Relaxed structures: AgCu4NiSn2

Biaxial strain was applied to AgCu4NiSn2 in the (010) plane. Positive strain is tensile. Indices refer to the conventional cell of the ordered crystal (Pm). The atoms and the rest of the lattice relaxed, so that the only stress is the imposed one.

AgCu4NiSn2 (Pm), relaxed in r2SCAN (VASP):
{"group": "Pm", "cell": {"a": 5.486, "b": 4.338, "c": 5.531, "beta": 117.34}, "sites": [["Ag", "1a", 0.838, 0, 0.153], ["Cu", "1a", 0.31, 0, 0.1389], ["Cu", "1a", 0.8558, 0, 0.6849], ["Cu", "1b", 0.1517, 0.5, 0.85], ["Cu", "1b", 0.6786, 0.5, 0.8356], ["Ni", "1b", 0.1784, 0.5, 0.3432], ["Sn", "1a", 0.333, 0, 0.6517], ["Sn", "1b", 0.6545, 0.5, 0.3427]]}

AgCu4NiSn2 (Pm), relaxed in PBEsol (GPAW):
{"group": "Pm", "cell": {"a": 5.456, "b": 4.322, "c": 5.493, "beta": 117.55}, "sites": [["Ag", "1a", 0.8373, 0, 0.1545], ["Cu", "1a", 0.3109, 0, 0.1409], ["Cu", "1a", 0.8542, 0, 0.6839], ["Cu", "1b", 0.1534, 0.5, 0.8481], ["Cu", "1b", 0.6793, 0.5, 0.8366], ["Ni", "1b", 0.1769, 0.5, 0.3418], ["Sn", "1a", 0.333, 0, 0.6523], ["Sn", "1b", 0.655, 0.5, 0.342]]}

AgCu4NiSn2 (Pm), relaxed in WC (SIESTA):
{"group": "Pm", "cell": {"a": 5.494, "b": 4.332, "c": 5.53, "beta": 117.74}, "sites": [["Ag", "1a", 0.8377, 0, 0.1539], ["Cu", "1a", 0.3069, 0, 0.1383], ["Cu", "1a", 0.8562, 0, 0.6873], ["Cu", "1b", 0.1517, 0.5, 0.8494], ["Cu", "1b", 0.6857, 0.5, 0.8404], ["Ni", "1b", 0.1741, 0.5, 0.337], ["Sn", "1a", 0.3338, 0, 0.652], ["Sn", "1b", 0.654, 0.5, 0.3417]]}

AgCu4NiSn2 (Pm), -1% biaxial strain in the (010) plane, relaxed in r2SCAN (VASP):
{"group": "Pm", "cell": {"a": 5.432, "b": 4.38, "c": 5.476, "beta": 117.35}, "sites": [["Ag", "1a", 0.8372, 0, 0.1531], ["Cu", "1a", 0.3118, 0, 0.14], ["Cu", "1a", 0.8544, 0, 0.6826], ["Cu", "1b", 0.153, 0.5, 0.8491], ["Cu", "1b", 0.6786, 0.5, 0.8375], ["Ni", "1b", 0.1762, 0.5, 0.3439], ["Sn", "1a", 0.3335, 0, 0.6514], ["Sn", "1b", 0.6552, 0.5, 0.3424]]}

AgCu4NiSn2 (Pm), -1% biaxial strain in the (010) plane, relaxed in PBEsol (GPAW):
{"group": "Pm", "cell": {"a": 5.402, "b": 4.367, "c": 5.439, "beta": 117.55}, "sites": [["Ag", "1a", 0.8366, 0, 0.1544], ["Cu", "1a", 0.3131, 0, 0.1418], ["Cu", "1a", 0.8528, 0, 0.6816], ["Cu", "1b", 0.1545, 0.5, 0.8477], ["Cu", "1b", 0.6785, 0.5, 0.8381], ["Ni", "1b", 0.1752, 0.5, 0.3427], ["Sn", "1a", 0.3332, 0, 0.6519], ["Sn", "1b", 0.6561, 0.5, 0.3418]]}

AgCu4NiSn2 (Pm), -1% biaxial strain in the (010) plane, relaxed in WC (SIESTA):
{"group": "Pm", "cell": {"a": 5.438, "b": 4.375, "c": 5.473, "beta": 117.71}, "sites": [["Ag", "1a", 0.837, 0, 0.1537], ["Cu", "1a", 0.3094, 0, 0.1393], ["Cu", "1a", 0.8548, 0, 0.6852], ["Cu", "1b", 0.1526, 0.5, 0.8494], ["Cu", "1b", 0.6843, 0.5, 0.8416], ["Ni", "1b", 0.1727, 0.5, 0.3377], ["Sn", "1a", 0.3337, 0, 0.6513], ["Sn", "1b", 0.6554, 0.5, 0.3419]]}

AgCu4NiSn2 (Pm), +1% biaxial strain in the (010) plane, relaxed in r2SCAN (VASP):
{"group": "Pm", "cell": {"a": 5.542, "b": 4.298, "c": 5.586, "beta": 117.35}, "sites": [["Ag", "1a", 0.839, 0, 0.1529], ["Cu", "1a", 0.3078, 0, 0.1379], ["Cu", "1a", 0.8569, 0, 0.6868], ["Cu", "1b", 0.1499, 0.5, 0.8511], ["Cu", "1b", 0.6793, 0.5, 0.8335], ["Ni", "1b", 0.1811, 0.5, 0.3428], ["Sn", "1a", 0.3324, 0, 0.6522], ["Sn", "1b", 0.6536, 0.5, 0.3427]]}

AgCu4NiSn2 (Pm), +1% biaxial strain in the (010) plane, relaxed in PBEsol (GPAW):
{"group": "Pm", "cell": {"a": 5.511, "b": 4.28, "c": 5.549, "beta": 117.55}, "sites": [["Ag", "1a", 0.838, 0, 0.1546], ["Cu", "1a", 0.3087, 0, 0.1398], ["Cu", "1a", 0.8556, 0, 0.6862], ["Cu", "1b", 0.1523, 0.5, 0.8486], ["Cu", "1b", 0.68, 0.5, 0.8349], ["Ni", "1b", 0.1788, 0.5, 0.341], ["Sn", "1a", 0.3326, 0, 0.6526], ["Sn", "1b", 0.6541, 0.5, 0.3422]]}

AgCu4NiSn2 (Pm), +1% biaxial strain in the (010) plane, relaxed in WC (SIESTA):
{"group": "Pm", "cell": {"a": 5.548, "b": 4.291, "c": 5.584, "beta": 117.71}, "sites": [["Ag", "1a", 0.8381, 0, 0.1546], ["Cu", "1a", 0.3043, 0, 0.1366], ["Cu", "1a", 0.8574, 0, 0.6898], ["Cu", "1b", 0.1512, 0.5, 0.8497], ["Cu", "1b", 0.6884, 0.5, 0.8403], ["Ni", "1b", 0.1742, 0.5, 0.3345], ["Sn", "1a", 0.3336, 0, 0.652], ["Sn", "1b", 0.6527, 0.5, 0.3424]]}

AgCu4NiSn2 (Pm), +2% biaxial strain in the (010) plane, relaxed in r2SCAN (VASP):
{"group": "Pm", "cell": {"a": 5.597, "b": 4.258, "c": 5.642, "beta": 117.35}, "sites": [["Ag", "1a", 0.8397, 0, 0.1528], ["Cu", "1a", 0.3055, 0, 0.1372], ["Cu", "1a", 0.8585, 0, 0.6895], ["Cu", "1b", 0.1485, 0.5, 0.8519], ["Cu", "1b", 0.6795, 0.5, 0.8309], ["Ni", "1b", 0.1839, 0.5, 0.3421], ["Sn", "1a", 0.3316, 0, 0.6528], ["Sn", "1b", 0.6528, 0.5, 0.3429]]}

AgCu4NiSn2 (Pm), +2% biaxial strain in the (010) plane, relaxed in PBEsol (GPAW):
{"group": "Pm", "cell": {"a": 5.565, "b": 4.239, "c": 5.604, "beta": 117.55}, "sites": [["Ag", "1a", 0.8389, 0, 0.1546], ["Cu", "1a", 0.3065, 0, 0.1388], ["Cu", "1a", 0.8568, 0, 0.6884], ["Cu", "1b", 0.1512, 0.5, 0.8494], ["Cu", "1b", 0.6802, 0.5, 0.833], ["Ni", "1b", 0.1812, 0.5, 0.3402], ["Sn", "1a", 0.3318, 0, 0.653], ["Sn", "1b", 0.6534, 0.5, 0.3426]]}

AgCu4NiSn2 (Pm), +2% biaxial strain in the (010) plane, relaxed in WC (SIESTA):
{"group": "Pm", "cell": {"a": 5.603, "b": 4.249, "c": 5.639, "beta": 117.71}, "sites": [["Ag", "1a", 0.8386, 0, 0.1546], ["Cu", "1a", 0.3019, 0, 0.1356], ["Cu", "1a", 0.8588, 0, 0.6919], ["Cu", "1b", 0.1498, 0.5, 0.8505], ["Cu", "1b", 0.6891, 0.5, 0.8385], ["Ni", "1b", 0.1767, 0.5, 0.3337], ["Sn", "1a", 0.3332, 0, 0.6525], ["Sn", "1b", 0.6519, 0.5, 0.3427]]}

AgCu4NiSn2 (Pm), +2% biaxial strain in the (010) plane, other dimensions held, relaxed in r2SCAN (VASP):
{"group": "Pm", "cell": {"a": 5.597, "b": 4.338, "c": 5.642, "beta": 117.35}, "sites": [["Ag", "1a", 0.8386, 0, 0.1526], ["Cu", "1a", 0.3055, 0, 0.1369], ["Cu", "1a", 0.8587, 0, 0.6893], ["Cu", "1b", 0.1483, 0.5, 0.8521], ["Cu", "1b", 0.68, 0.5, 0.8322], ["Ni", "1b", 0.1837, 0.5, 0.3429], ["Sn", "1a", 0.3318, 0, 0.6515], ["Sn", "1b", 0.6534, 0.5, 0.3425]]}

AgCu4NiSn2 (Pm), +2% biaxial strain in the (010) plane, other dimensions held, relaxed in PBEsol (GPAW):
{"group": "Pm", "cell": {"a": 5.565, "b": 4.322, "c": 5.604, "beta": 117.55}, "sites": [["Ag", "1a", 0.8379, 0, 0.1544], ["Cu", "1a", 0.3067, 0, 0.1385], ["Cu", "1a", 0.8569, 0, 0.6881], ["Cu", "1b", 0.151, 0.5, 0.8497], ["Cu", "1b", 0.6807, 0.5, 0.8341], ["Ni", "1b", 0.1808, 0.5, 0.3412], ["Sn", "1a", 0.332, 0, 0.6519], ["Sn", "1b", 0.6539, 0.5, 0.342]]}

AgCu4NiSn2 (Pm), +2% biaxial strain in the (010) plane, other dimensions held, relaxed in WC (SIESTA):
{"group": "Pm", "cell": {"a": 5.603, "b": 4.333, "c": 5.639, "beta": 117.71}, "sites": [["Ag", "1a", 0.8379, 0, 0.1542], ["Cu", "1a", 0.3029, 0, 0.1361], ["Cu", "1a", 0.8584, 0, 0.691], ["Cu", "1b", 0.1493, 0.5, 0.8504], ["Cu", "1b", 0.689, 0.5, 0.8398], ["Ni", "1b", 0.1765, 0.5, 0.3347], ["Sn", "1a", 0.3333, 0, 0.6515], ["Sn", "1b", 0.6526, 0.5, 0.3423]]}
